Computed properties of Ge5S3Te2 (C2/m)

This crystal was modelled from Pb5S3Te2 (C2/m; itself made from PbS by substitution) by replacing Pb by Ge.

How was it computed?
Structure relaxed by r2SCAN in our DFT code. Also run on that structure: the hybrid HSE06 (our DFT code) and the hybrid HISS+SOC (our DFT code). Relaxed separately: PBEsol (our DFT code).

Computing times, on virtual CPUs of a shared AMD EPYC server
Method | k-points | One run
r2SCAN (our DFT code) | 7×7×7 | 1.9 min on 1 CPU
r2SCAN (GPAW) | 7×7×7 | not given
PBEsol (our DFT code) | 7×7×7 | 75 s on 1 CPU
HSE06 (our DFT code) | 4×4×4 | 71 s on 2 CPUs
HISS+SOC (our DFT code) | 4×4×4 | 3.1 min on 8 CPUs
One run is the wall time to compute the 10-atom cell from scratch, at fixed geometry with those k-points, plus any analysis of its bands, orbitals and charges, which differs between methods.

A machine-learned potential finds that this structure, once disturbed, distorts and gains at least 28 meV per atom. The formation energy's elemental references include the S8 molecule. HISS is a doubly range-separated hybrid on PBE, with exact exchange only at middle range.

Where are the atoms?
data_Ge5S3Te2
_symmetry_space_group_name_H-M 'C2/m'
_symmetry_Int_Tables_number 12
_cell_length_a 13.044
_cell_length_b 3.98
_cell_length_c 10.115
_cell_angle_alpha 90
_cell_angle_beta 118.76
_cell_angle_gamma 90
loop_
_atom_site_label
_atom_site_fract_x
_atom_site_fract_y
_atom_site_fract_z
S1 0.3897 0 0.568
S2 0 0 0
Te1 0.7975 0 0.1953
Ge1 0.4117 0 0.0812
Ge2 0 0 0.5
Ge3 0.2098 0 0.3281

What does the calculation predict?
Property | Method and value
Band gap (eV) | r2SCAN gives 0.29, HSE06 gives 0.52, PBEsol gives 0.00, HISS+SOC gives 0.60
Formation energy (eV/atom) | r2SCAN gives −0.058, PBEsol gives −0.167
Volume per atom (Å³) | r2SCAN gives 23.02, PBEsol gives 21.73
Bulk modulus (GPa) | PBEsol gives 57
Shear modulus (GPa) | PBEsol gives 43
Debye temperature from elasticity (K) | PBEsol gives 330
Highest TO phonon at Γ (cm⁻¹) | PBEsol gives 206

What is known of its stability?
The polar vibrations of monochalcogenides of Ge, Sn or Pb are sensitive to the pseudopotential, the basis and, with a narrow gap or none, the k-mesh. Under one functional, two programs can differ on them by tens of cm⁻¹, and even on whether the cell is stable, so a difference between methods needn't come from the functional. At 0 K, PBEsol finds it unstable, with imaginary vibration at the zone centre (down to 111i cm⁻¹).